Orthorhombic Ta7WCN5 from first principles

This crystal was modelled from Nb7WCN5 (Amm2; itself made from Nb4N3 by substitution) by replacing Nb by Ta.

PBE: plane-wave DFT (GPAW), gave the structure
SevenNet-l3i5: machine-learned potential, relaxed for itself

Computing times, on virtual CPUs of a shared server
Method | k-points | One run
PBE (GPAW) | 5×7×7 | 3.9 min on 8 CPUs
r2SCAN (VASP) | 5×7×7 | not given
HSE03 (VASP) | 3×4×4 | not given
SevenNet-l3i5 | n/a | under 1 s on 1 CPU
One run is the wall time to compute the 14-atom cell from scratch, at fixed geometry with those k-points, plus any analysis of its bands, orbitals and charges, which differs between methods.

The density of states is a broadened average over interpolated bands, and can be 20% or more from the value at the Fermi level itself. The formation energy's elemental references include diamond-cubic C.

Property | PBE | SevenNet-l3i5
Formation energy (eV/atom) | −0.751 | −0.758
Volume per atom (Å³) | 11.92 | 11.99
Bulk modulus (GPa) | n/a | 292
Density of states within 0.4 eV of E_F (states/eV per atom) | 0.37 | n/a

It has no band gap in PBE, and the states at the Fermi level are mainly Ta d.

At 0 K, SevenNet-l3i5 finds no imaginary vibration in a supercell of 56 atoms.

data_Ta7WCN5
_symmetry_space_group_name_H-M 'Amm2'
_symmetry_Int_Tables_number 38
_cell_length_a 6.237
_cell_length_b 6.2
_cell_length_c 8.633
_cell_angle_alpha 90
_cell_angle_beta 90
_cell_angle_gamma 90
loop_
_atom_site_label
_atom_site_fract_x
_atom_site_fract_y
_atom_site_fract_z
C1 0.5 0 0.5022
N1 0.2476 0.2477 0.2469
N2 0 0 0.0049
Ta1 0.2465 0.2456 0.4972
Ta2 0 0 0.74
Ta3 0.5 0 0.7569
Ta4 0.5 0 0.2488
W1 0 0 0.2709